Computed properties of Zn2Sn2HgTe5 (P1)

This crystal was built from Cd2Sn2HgSe5 (C2/m; itself made from CdSe by substitution) by replacing Se by Te, then rearranging the Sn and Hg atoms into a pattern of space group Cm, then replacing Cd by Zn.

Method
The DFT code relaxed the cell in PBEsol, with the DFT code's soft PAW datasets, plane waves to 420 eV, Gaussian smearing of 0.1 eV. A copy was also relaxed with the machine-learned potential PET-OMAD-S.

Computing times, on virtual CPUs of a shared AMD EPYC server
Method | k-points | One run
PBEsol | 6×5×5 | 6.7 min on 1 CPU
HSE06 | 6×5×5 | 4.4 min on 8 CPUs
PET-OMAD-S | n/a | under 1 s on 1 CPU
One run is the wall time to compute the 10-atom cell from scratch, at fixed geometry with those k-points, plus any analysis of its bands, orbitals and charges, which differs between methods.

The cell's proportions changed by 26% as it relaxed.

Structure
The crystal is triclinic (P1). Its primitive cell in fractional coordinates:
a, b, c = 6.611, 8.151, 7.043 Å; α, β, γ = 84.63°, 66°, 60.38°
Te 0.9862 0.9538 0.9852
Te 0.1144 0.2118 0.455
Te 0.3364 0.3757 0.8675
Te 0.5793 0.5574 0.1937
Te 0.8284 0.7526 0.574
Zn 0.9432 0.4584 0.7919
Zn 0.154 0.6506 0.167
Sn 0.6915 0.2039 0.4086
Sn 0.4949 0.9961 0.0072
Hg 0.3718 0.8397 0.55

Zn has 4 Te at 2.61 to 2.72 Å; Sn has 4 Te at 2.95 to 3.09 Å; Hg has 4 Te at 2.81 to 2.94 Å.

Properties
Method | Formation energy (eV/atom) | Volume per atom (Å³) | Bulk modulus (GPa)
PBEsol | −0.190 | 29.86 | n/a
PET-OMAD-S | −0.203 | 30.13 | 25

It has no band gap in PBEsol. r2SCAN in a DFT program has no result, as it relaxes the crystal to another structure.

Stability
At 0 K, PET-OMAD-S finds no imaginary vibration in a supercell of 80 atoms.